Crystal record: CuAlAsBr (I212121)

The starting structure is that of CuGaSe2 (I-42d), with Se replaced by equal parts of As and Br and Ga replaced by Al in one ordered arrangement.

Method
VASP relaxed the cell in PBE, with PBE PAW potentials (Al, Cu, As, Br), a 500 eV cutoff, Gaussian smearing of 0.02 eV. That geometry also served for the hybrid PBE0 (VASP) and MS2 (GPAW). A copy was also relaxed with the machine-learned potential PET-OMAD-S.

Computing times, on virtual CPUs of a shared server
Method | k-points | One run
PBE (VASP) | 5×5×5 | not given
MS2 (GPAW) | 5×5×5 | 4.8 min on 4 CPUs
PBE0 (VASP) | 3×3×3 | not given
PET-OMAD-S | n/a | under 1 s on 1 CPU
One run is the wall time to compute the 8-atom cell from scratch, at fixed geometry with those k-points, plus any analysis of its bands, orbitals and charges, which differs between methods.

The PBE0 k-mesh misses a band edge, which was reached by a step of 0.41 eV along the PBE bands. The formation energy's elemental references include the Br2 molecule. In PBE, the valence edge lies off the points of symmetry and was only roughly located, which at times puts the hole mass 10% or more off.

Structure
The crystal is orthorhombic (I212121). Its primitive cell in POSCAR format:
CuAlAsBr
1.0
2.9539 -3.0539 5.7213
-2.9539 3.0539 5.7213
-2.9539 -3.0539 -5.7213
Al Cu As Br
2 2 2 2
Direct
0.3916 0.1416 0.25
0.1084 0.3584 0.75
0.9358 0.6858 0.25
0.5642 0.8142 0.75
0.75 0.4847 0.7347
0.25 0.0153 0.7653
0.0441 0.25 0.2941
0.4559 0.75 0.2059

Al has 2 As at 2.41 and 2 Br at 2.53 Å.

Stability
At 0 K, PBE finds a vibration that is very soft or unstable.

Properties
Property | Method and value
Band gap (eV) | PBE gives 1.08, PBE0 gives 2.70, MS2 gives 1.29
Formation energy (eV/atom) | PBE gives −0.301, PET-OMAD-S gives −0.258
Volume per atom (Å³) | PBE gives 25.81, PET-OMAD-S gives 23.16
Bulk modulus (GPa) | PBE gives 27
Harmonic-mean electron mass (m_e) | PBE gives 0.174
Harmonic-mean hole mass (m_e) | PBE gives 0.73
Shear modulus (GPa) | PBE gives 13

In PBE the gap is indirect; the valence edge is mainly Cu d and As p.